Relaxed structures: BeHg3S2Te2

In BeHg3S2Te2, a fraction x of the Be atoms was replaced by Mg. Every composition used one cell of 24 atoms with 3 of these sites, and the atoms and the lattice relaxed.

BeHg3S2Te2 (Cm), relaxed in r2SCAN:
{"group": "Cm", "cell": {"a": 7.347, "b": 4.243, "c": 14.233, "beta": 99.92}, "sites": [["Be", "2a", 0.2455, 0.5, 0.2367], ["Hg", "2a", 0.0088, 0, 0.0266], ["Hg", "2a", 0.2445, 0, 0.7329], ["Hg", "2a", 0.4965, 0, 0.4896], ["S", "2a", 0.1851, 0, 0.5554], ["S", "2a", 0.1967, 0.5, 0.0904], ["Te", "2a", 0.4302, 0, 0.2906], ["Te", "2a", 0.4427, 0.5, 0.8278]]}

BeHg3S2Te2 (Cm), relaxed in PBEsol:
{"group": "Cm", "cell": {"a": 7.281, "b": 4.204, "c": 14.086, "beta": 99.93}, "sites": [["Be", "2a", 0.2458, 0.5, 0.2376], ["Hg", "2a", 0.0093, 0, 0.0278], ["Hg", "2a", 0.2442, 0, 0.7325], ["Hg", "2a", 0.4967, 0, 0.4902], ["S", "2a", 0.1848, 0, 0.5545], ["S", "2a", 0.1966, 0.5, 0.0897], ["Te", "2a", 0.43, 0, 0.29], ["Te", "2a", 0.4426, 0.5, 0.8277]]}

BeHg3S2Te2 (Cm), relaxed in r2SCAN+D3(BJ):
{"group": "Cm", "cell": {"a": 7.296, "b": 4.213, "c": 14.175, "beta": 99.89}, "sites": [["Be", "2a", 0.2543, 0, 0.7629], ["Hg", "2a", 0.0036, 0.5, 0.5108], ["Hg", "2a", 0.2556, 0.5, 0.2675], ["Hg", "2a", 0.4912, 0.5, 0.9733], ["S", "2a", 0.3032, 0, 0.9095], ["S", "2a", 0.315, 0.5, 0.4448], ["Te", "2a", 0.0571, 0, 0.1718], ["Te", "2a", 0.0699, 0.5, 0.7095]]}

BeHg3S2Te2 (Cm), relaxed in HSE12+SOC:
{"group": "Cm", "cell": {"a": 7.304, "b": 4.218, "c": 14.135, "beta": 99.93}, "sites": [["Be", "2a", 0.2543, 0, 0.7633], ["Hg", "2a", 0.0033, 0.5, 0.5097], ["Hg", "2a", 0.2554, 0.5, 0.2668], ["Hg", "2a", 0.4911, 0.5, 0.9731], ["S", "2a", 0.3037, 0, 0.9109], ["S", "2a", 0.3151, 0.5, 0.4446], ["Te", "2a", 0.0575, 0, 0.1727], ["Te", "2a", 0.0695, 0.5, 0.7089]]}

MgBe2Hg9S6Te6 (Cm), relaxed in PBEsol:
{"group": "Cm", "cell": {"a": 7.395, "b": 12.8, "c": 14.099, "beta": 100.03}, "sites": [["Be", "4b", 0.4125, 0.333, 0.2368], ["Hg", "2a", 0.1615, 0, 0.4945], ["Hg", "2a", 0.1806, 0.5, 0.0278], ["Hg", "2a", 0.4105, 0.5, 0.7342], ["Hg", "4b", 0.1671, 0.3316, 0.4955], ["Hg", "4b", 0.1728, 0.169, 0.0247], ["Hg", "4b", 0.411, 0.1644, 0.7342], ["Mg", "2a", 0.4145, 0, 0.2437], ["S", "2a", 0.3482, 0.5, 0.5549], ["S", "2a", 0.3563, 0, 0.0702], ["S", "4b", 0.3536, 0.1642, 0.5549], ["S", "4b", 0.3631, 0.3329, 0.0881], ["Te", "2a", 0.0636, 0, 0.2941], ["Te", "2a", 0.111, 0.5, 0.8264], ["Te", "4b", 0.1062, 0.1679, 0.8233], ["Te", "4b", 0.1156, 0.3163, 0.2947]]}

MgBe2Hg9S6Te6 (Cm), relaxed in r2SCAN+D3(BJ):
{"group": "Cm", "cell": {"a": 7.409, "b": 12.828, "c": 14.174, "beta": 100.01}, "sites": [["Be", "4b", 0.4209, 0.167, 0.7634], ["Hg", "2a", 0.1528, 0.5, 0.9727], ["Hg", "2a", 0.1726, 0, 0.5064], ["Hg", "2a", 0.4234, 0, 0.2658], ["Hg", "4b", 0.1611, 0.169, 0.9764], ["Hg", "4b", 0.1663, 0.3314, 0.5054], ["Hg", "4b", 0.4218, 0.3356, 0.2658], ["Mg", "2a", 0.419, 0.5, 0.7566], ["S", "2a", 0.4768, 0.5, 0.9284], ["S", "2a", 0.4852, 0, 0.4446], ["S", "4b", 0.4699, 0.1671, 0.9111], ["S", "4b", 0.4794, 0.3359, 0.4446], ["Te", "2a", 0.2223, 0.5, 0.173], ["Te", "2a", 0.2675, 0, 0.7058], ["Te", "4b", 0.2188, 0.3174, 0.7052], ["Te", "4b", 0.2269, 0.1678, 0.1764]]}

MgBe2Hg9S6Te6 (Cm), relaxed in HSE06 (doubtful: the run may have ended in a false, metastable or unconverged electronic or spin state):
{"group": "Cm", "cell": {"a": 7.48, "b": 12.842, "c": 14.209, "beta": 99.81}, "sites": [["Be", "4b", 0.4207, 0.167, 0.7638], ["Hg", "2a", 0.1518, 0.5, 0.9736], ["Hg", "2a", 0.1728, 0, 0.506], ["Hg", "2a", 0.4257, 0, 0.265], ["Hg", "4b", 0.159, 0.1688, 0.9763], ["Hg", "4b", 0.1665, 0.3314, 0.5052], ["Hg", "4b", 0.4248, 0.3351, 0.2651], ["Mg", "2a", 0.4195, 0.5, 0.7571], ["S", "2a", 0.4751, 0.5, 0.9289], ["S", "2a", 0.4848, 0, 0.4441], ["S", "4b", 0.4688, 0.167, 0.9115], ["S", "4b", 0.4791, 0.3358, 0.4442], ["Te", "2a", 0.2237, 0.5, 0.1742], ["Te", "2a", 0.2676, 0, 0.7055], ["Te", "4b", 0.218, 0.3172, 0.705], ["Te", "4b", 0.2276, 0.1678, 0.1768]]}

MgBe2Hg9S6Te6 (Cm), relaxed in HSE12+SOC:
{"group": "Cm", "cell": {"a": 7.412, "b": 12.833, "c": 14.161, "beta": 100.03}, "sites": [["Be", "4b", 0.421, 0.1669, 0.7638], ["Hg", "2a", 0.1535, 0.5, 0.9738], ["Hg", "2a", 0.1723, 0, 0.5055], ["Hg", "2a", 0.4225, 0, 0.2653], ["Hg", "4b", 0.1608, 0.1688, 0.9762], ["Hg", "4b", 0.1663, 0.3315, 0.5048], ["Hg", "4b", 0.4215, 0.3349, 0.2653], ["Mg", "2a", 0.4191, 0.5, 0.7573], ["S", "2a", 0.477, 0.5, 0.9296], ["S", "2a", 0.4852, 0, 0.4441], ["S", "4b", 0.4706, 0.167, 0.9122], ["S", "4b", 0.4797, 0.3357, 0.4441], ["Te", "2a", 0.2229, 0.5, 0.1744], ["Te", "2a", 0.2676, 0, 0.7049], ["Te", "4b", 0.2183, 0.3171, 0.7044], ["Te", "4b", 0.2267, 0.1677, 0.1768]]}

Mg2BeHg9S6Te6 (Cm), relaxed in PBEsol:
{"group": "Cm", "cell": {"a": 7.496, "b": 12.968, "c": 14.198, "beta": 100.08}, "sites": [["Be", "2a", 0.0869, 0.5, 0.7617], ["Hg", "2a", 0.0891, 0, 0.2641], ["Hg", "2a", 0.3287, 0.5, 0.4979], ["Hg", "2a", 0.3332, 0, 0.9798], ["Hg", "4b", 0.089, 0.3314, 0.264], ["Hg", "4b", 0.3216, 0.3369, 0.9772], ["Hg", "4b", 0.3349, 0.1648, 0.4991], ["Mg", "4b", 0.087, 0.1663, 0.7617], ["S", "2a", 0.1362, 0.5, 0.911], ["S", "2a", 0.1442, 0, 0.4432], ["S", "4b", 0.1446, 0.1664, 0.9343], ["S", "4b", 0.1492, 0.331, 0.4431], ["Te", "2a", 0.3689, 0.5, 0.6983], ["Te", "2a", 0.3969, 0, 0.1806], ["Te", "4b", 0.3921, 0.3347, 0.1781], ["Te", "4b", 0.4145, 0.1519, 0.6991]]}

Mg2BeHg9S6Te6 (Cm), relaxed in HSE06 (doubtful: the run may have ended in a false, metastable or unconverged electronic or spin state):
{"group": "Cm", "cell": {"a": 7.579, "b": 13.012, "c": 14.309, "beta": 99.87}, "sites": [["Be", "2a", 0.0871, 0.5, 0.7625], ["Hg", "2a", 0.0911, 0, 0.2636], ["Hg", "2a", 0.329, 0.5, 0.4992], ["Hg", "2a", 0.3308, 0, 0.9807], ["Hg", "4b", 0.0915, 0.3317, 0.2635], ["Hg", "4b", 0.321, 0.3365, 0.9784], ["Hg", "4b", 0.3352, 0.1648, 0.5001], ["Mg", "4b", 0.0874, 0.1661, 0.7612], ["S", "2a", 0.1352, 0.5, 0.9109], ["S", "2a", 0.1436, 0, 0.4425], ["S", "4b", 0.1427, 0.1664, 0.9324], ["S", "4b", 0.1488, 0.331, 0.4424], ["Te", "2a", 0.3694, 0.5, 0.6985], ["Te", "2a", 0.3968, 0, 0.1807], ["Te", "4b", 0.3927, 0.3345, 0.1784], ["Te", "4b", 0.4141, 0.1523, 0.6991]]}

Mg2BeHg9S6Te6 (Cm), relaxed in HSE12+SOC:
{"group": "Cm", "cell": {"a": 7.51, "b": 12.996, "c": 14.265, "beta": 100.07}, "sites": [["Be", "2a", 0.0872, 0.5, 0.7624], ["Hg", "2a", 0.0879, 0, 0.2639], ["Hg", "2a", 0.3292, 0.5, 0.4988], ["Hg", "2a", 0.3329, 0, 0.9805], ["Hg", "4b", 0.0885, 0.3319, 0.2638], ["Hg", "4b", 0.3227, 0.3366, 0.9785], ["Hg", "4b", 0.3351, 0.1649, 0.4997], ["Mg", "4b", 0.0871, 0.1664, 0.7616], ["S", "2a", 0.1368, 0.5, 0.9116], ["S", "2a", 0.1442, 0, 0.4424], ["S", "4b", 0.1445, 0.1665, 0.9332], ["S", "4b", 0.1493, 0.3311, 0.4423], ["Te", "2a", 0.3699, 0.5, 0.6978], ["Te", "2a", 0.3958, 0, 0.1806], ["Te", "4b", 0.392, 0.3344, 0.1785], ["Te", "4b", 0.4138, 0.1523, 0.6984]]}

MgHg3S2Te2 (Cm), relaxed in r2SCAN:
{"group": "Cm", "cell": {"a": 7.632, "b": 4.402, "c": 14.531, "beta": 100.05}, "sites": [["Hg", "2a", 0.2551, 0.5, 0.263], ["Hg", "2a", 0.4943, 0.5, 0.9847], ["Hg", "2a", 0.4978, 0, 0.4935], ["Mg", "2a", 0.2543, 0, 0.763], ["S", "2a", 0.3106, 0, 0.933], ["S", "2a", 0.3132, 0.5, 0.44], ["Te", "2a", 0.0612, 0, 0.1822], ["Te", "2a", 0.0635, 0.5, 0.6907]]}

MgHg3S2Te2 (Cm), relaxed in PBEsol:
{"group": "Cm", "cell": {"a": 7.56, "b": 4.36, "c": 14.44, "beta": 100.02}, "sites": [["Hg", "2a", 0.2554, 0.5, 0.2632], ["Hg", "2a", 0.4943, 0.5, 0.9847], ["Hg", "2a", 0.4974, 0, 0.4922], ["Mg", "2a", 0.2546, 0, 0.7639], ["S", "2a", 0.3111, 0, 0.935], ["S", "2a", 0.313, 0.5, 0.4397], ["Te", "2a", 0.0613, 0, 0.1822], ["Te", "2a", 0.0629, 0.5, 0.6892]]}

MgHg3S2Te2 (Cm), relaxed in r2SCAN+D3(BJ):
{"group": "Cm", "cell": {"a": 7.581, "b": 4.375, "c": 14.454, "beta": 100.06}, "sites": [["Hg", "2a", 0.255, 0.5, 0.2632], ["Hg", "2a", 0.4944, 0.5, 0.9843], ["Hg", "2a", 0.4977, 0, 0.4933], ["Mg", "2a", 0.2543, 0, 0.7631], ["S", "2a", 0.3108, 0, 0.9333], ["S", "2a", 0.3134, 0.5, 0.4403], ["Te", "2a", 0.061, 0, 0.1819], ["Te", "2a", 0.0635, 0.5, 0.6906]]}

MgHg3S2Te2 (Cm), relaxed in HSE12+SOC:
{"group": "Cm", "cell": {"a": 7.576, "b": 4.371, "c": 14.492, "beta": 100.01}, "sites": [["Hg", "2a", 0.2546, 0.5, 0.2631], ["Hg", "2a", 0.4949, 0.5, 0.9853], ["Hg", "2a", 0.4978, 0, 0.4932], ["Mg", "2a", 0.2544, 0, 0.7636], ["S", "2a", 0.3112, 0, 0.934], ["S", "2a", 0.3133, 0.5, 0.4393], ["Te", "2a", 0.0609, 0, 0.1823], ["Te", "2a", 0.0629, 0.5, 0.6892]]}
